Orthorhombic Lu2HfIn5 from first principles

Lu2HfIn5 was built from Sc3In5 (Cmmm) by replacing Sc by Lu, then replacing 33.3% of the Lu by Hf in an ordered pattern.

Our DFT code relaxed the cell in r2SCAN, with our DFT code's soft PAW datasets, plane waves to 500 eV, Gaussian smearing of 0.1 eV. A copy was also relaxed with the hybrid HSE06 (our DFT code), PBEsol (our DFT code) and the hybrid HSE12+SOC (our DFT code).

Computing times, on virtual CPUs of a shared AMD EPYC server
Method | k-points | One run
r2SCAN (our DFT code) | 6×6×8 | 79 s on 1 CPU
r2SCAN (VASP) | 6×6×8 | not given
PBEsol (our DFT code) | 6×6×8 | 66 s on 1 CPU
r2SCAN+SOC (our DFT code) | 6×6×8 | 1.7 min on 4 CPUs
OFR2 (VASP) | 6×6×8 | not given
HSE06 (our DFT code) | 5×5×7 | 74 s on 6 CPUs
HSE12+SOC (our DFT code) | 5×5×7 | 3.4 min on 16 CPUs
One run is the wall time to compute the 8-atom cell from scratch, at fixed geometry with those k-points, plus any analysis of its bands, orbitals and charges, which differs between methods.

HSE06 tends to make a metal's bands too wide and its moments too large, so a GGA is often nearer to measurement. HSE12+SOC tends to make a metal's bands too wide and its moments too large, so a GGA is often nearer to measurement. HSE12 is a refit of the screened hybrid HSE06, with more exact exchange. The density of states is a broadened average over interpolated bands, and can be 20% or more from the value at the Fermi level itself.

Formation energy (eV/atom): r2SCAN gives −0.361, HSE06 gives −0.331, PBEsol gives −0.318
Volume per atom (Å³): r2SCAN gives 23.31, HSE06 gives 23.68, PBEsol gives 22.66, HSE12+SOC gives 23.55
Bulk modulus (GPa): PBEsol gives 74
Density of states within 0.4 eV of E_F (states/eV per atom): r2SCAN gives 0.58, HSE06 gives 0.52, PBEsol gives 0.63, HSE12+SOC gives 0.48
Shear modulus (GPa): PBEsol gives 39
Debye temperature from elasticity (K): PBEsol gives 229

It has no band gap in r2SCAN, and the states at the Fermi level are mainly Hf d, Lu d and In p. It has none in HSE06 or HSE12+SOC either.

At 0 K, PBEsol finds no imaginary vibration at the zone centre. Its r2SCAN energy of mixing from Lu3In5 and Hf3In5 in the Cmmm structure is +17 meV/atom.

The crystal is orthorhombic (Cmmm). Its primitive cell in POSCAR format:
Lu2HfIn5
1.0
4.5588 -4.5184 0
4.5588 4.5184 0
0 0 4.5262
Hf Lu In
1 2 5
Direct
0 0 0
0.7356 0.2644 0.5
0.2644 0.7356 0.5
0.5 0.5 0
0 0.5 0
0.5 0 0
0.2316 0.2316 0.5
0.7684 0.7684 0.5